Orthorhombic Co10TiAl from first principles

Co10TiAl was modelled from Co5Al (P-62m) by replacing 50% of the Al by Ti in an ordered pattern.

Method
The geometry is from r2SCAN (500 eV cutoff) under symmetry constraints. Values from PBEsol and the machine-learned potential PET-OMat-S follow a separate relaxation.

Computing times, on virtual CPUs of a shared AMD EPYC server
Method | k-points | One run
r2SCAN | 8×8×8 | 3.8 min on 2 CPUs
PBEsol | 8×8×8 | 2.1 min on 2 CPUs
r2SCAN (second run) | 8×8×8 | 2.8 min on 2 CPUs
PET-OMat-S | n/a | under 1 s on 1 CPU
PBEsol+DMFT (w2dynamics) | 8×8×8 | not given
One run is the wall time to compute the 12-atom cell from scratch, at fixed geometry with those k-points, plus any analysis of its bands, orbitals and charges, which differs between methods. DMFT's k-points and times are for primitive cells, which can have fewer atoms, and one run covers its bands and all the iterations of its loop.

r2SCAN tends to overstate a metal's moments. The spins were started parallel, and another order may lie lower.

Structure
The crystal is orthorhombic (Imm2). Its primitive cell in extended XYZ format, in Å:
12
Lattice="4.4715 0 0 -2.2358 3.7037 4.0824 -2.2358 -3.7037 4.0824" pbc="T T T"
Ti 0.131 0 0
Al 0.02 0 4.082
Co -2.227 -1.222 4.082
Co 0.096 2.466 4.082
Co 0.096 -2.466 4.082
Co -2.227 1.222 4.082
Co 1.514 0 2.038
Co -2.958 0 6.127
Co -0.847 -1.261 6.078
Co -0.847 -1.261 2.086
Co -0.847 1.261 2.086
Co -0.847 1.261 6.078

Properties
Property | Method and value
Formation energy (eV/atom) | PBEsol gives −0.124, PET-OMat-S gives −0.122
Spin moment per atom (μB) | PBEsol gives 0.93
Volume per atom (Å³) | PBEsol gives 10.81, PET-OMat-S gives 11.27
Bulk modulus (GPa) | PBEsol gives 219, PET-OMat-S gives 169

The hybrid HSE06 in a DFT program has no result, as its electronic state failed the program's own checks. The hybrid HSE12 in a DFT program has no result, as its electronic state failed the program's own checks. Dynamical mean-field theory (PBEsol+DMFT in w2dynamics; U = 7.3 eV and J = 0.88 eV on Co d; U = 3.7 eV and J = 0.57 eV on Ti d) describes the paramagnet at 600 K. Such results depend on U and J. The paramagnet is a Fermi liquid. It has a mass enhancement of 1.9 and no large unscreened d moment.

Stability
At 0 K, r2SCAN finds it unstable, with imaginary vibration at the zone centre (down to 71i cm⁻¹), though PBEsol finds no imaginary vibration at the zone centre. Its r2SCAN energy of mixing from Co5Al and Co5Ti in the P-62m structure is +13 meV/atom.